K2Ag2Cd2SeS3 (P1)

K2Ag2Cd2SeS3 was derived from KAgCdSe2 (P2/c) by replacing 75% of the Se by S in an ordered pattern.

Method
Structure relaxed by r2SCAN in our DFT code. Also run on that structure: the hybrid HSE06 (our DFT code) and vdW-DF3-opt2 (Quantum ESPRESSO). Relaxed separately: PBEsol (our DFT code).

Computing times, on virtual CPUs of a shared AMD EPYC server
Method | k-points | One run
r2SCAN (our DFT code) | 4×5×4 | 3.4 min on 1 CPU
PBEsol (our DFT code) | 4×5×4 | 2 min on 1 CPU
vdW-DF3-opt2 (Quantum ESPRESSO) | 4×5×4 | not given
HSE06 (our DFT code) | 2×3×2 | 83 s on 1 CPU
One run is the wall time to compute the 10-atom cell from scratch, at fixed geometry with those k-points, plus any analysis of its bands, orbitals and charges, which differs between methods.

The formation energy's elemental references include the S8 molecule. vdW-DF3-opt2 is a nonlocal van der Waals functional of the third generation, whose exchange and kernel were fitted together to molecular dimers. vdW-DF3-opt2 typically makes a semiconductor's gap 1.2 eV too narrow.

Properties
Property | Method and value
Band gap (eV) | r2SCAN gives 2.27, HSE06 gives 2.80, PBEsol gives 1.82, vdW-DF3-opt2 gives 1.71
Formation energy (eV/atom) | r2SCAN gives −0.812, PBEsol gives −0.649
Volume per atom (Å³) | r2SCAN gives 27.15, PBEsol gives 26.12
Mean static permittivity | r2SCAN gives 9.4
Bulk modulus (GPa) | PBEsol gives 21
Harmonic-mean electron mass (m_e) | r2SCAN gives 0.423, PBEsol gives 0.420
Harmonic-mean hole mass (m_e) | r2SCAN gives 1.01, PBEsol gives 0.92

In r2SCAN the gap is indirect.

Stability
At 0 K, r2SCAN finds no imaginary vibration at the zone centre, though PBEsol finds a vibration that is very soft or unstable.

Structure
Triclinic, P1 (No. 1), with a = 5.588 Å, b = 6.965 Å, c = 7.209 Å, α = 75.4°, β = 90.0°, γ = 89.3°
K (0.716, 0.242, 0.009), (0.283, 0.763, 0.998)
S (0.803, 0.945, 0.730), (0.192, 0.055, 0.267), (0.810, 0.562, 0.261)
Se (0.201, 0.433, 0.747)
Ag (0.496, 0.998, 0.500), (0.508, 0.502, 0.495)
Cd (0.999, 0.250, 0.496), (0.992, 0.750, 0.498)

Cd has 3 S at 2.61 to 2.62 and 1 Se at 2.72 Å.